Relaxed structures: CoCuGa3

In CoCuGa3, one Co atom in 6 was replaced by Zn or Ir. All runs used one cell of 30 atoms, in which the atoms and the lattice relaxed.

Zn substituting for Co in CoCuGa3 (P3m1), 1 in 6, relaxed in PBE (VASP):
{"group": "P31m", "cell": {"a": 7.202, "c": 9.948}, "sites": [["Co", "1a", 0, 0, 0.0598], ["Co", "2b", "1/3", "2/3", 0.0654], ["Co", "2b", "1/3", "2/3", 0.563], ["Cu", "3c", 0, 0.6679, 0.9254], ["Cu", "3c", 0, 0.6823, 0.4263], ["Ga", "1a", 0, 0, 0.3004], ["Ga", "1a", 0, 0, 0.8198], ["Ga", "2b", "1/3", "2/3", 0.3134], ["Ga", "2b", "1/3", "2/3", 0.8172], ["Ga", "3c", 0, 0.3333, 0.0266], ["Ga", "3c", 0, 0.3492, 0.5119], ["Ga", "3c", 0, 0.6487, 0.6791], ["Ga", "3c", 0, 0.6648, 0.1758], ["Zn", "1a", 0, 0, 0.5668]]}

Ir substituting for Co in CoCuGa3 (P3m1), 1 in 6, relaxed in PBE (VASP):
{"group": "P31m", "cell": {"a": 7.187, "c": 9.96}, "sites": [["Co", "1a", 0, 0, 0.0614], ["Co", "2b", "1/3", "2/3", 0.0627], ["Co", "2b", "1/3", "2/3", 0.5622], ["Cu", "3c", 0, 0.6647, 0.9257], ["Cu", "3c", 0, 0.6656, 0.4224], ["Ga", "1a", 0, 0, 0.3052], ["Ga", "1a", 0, 0, 0.8194], ["Ga", "2b", "1/3", "2/3", 0.3124], ["Ga", "2b", "1/3", "2/3", 0.8135], ["Ga", "3c", 0, 0.3331, 0.0256], ["Ga", "3c", 0, 0.3432, 0.5228], ["Ga", "3c", 0, 0.6598, 0.6779], ["Ga", "3c", 0, 0.6641, 0.1753], ["Ir", "1a", 0, 0, 0.5634]]}
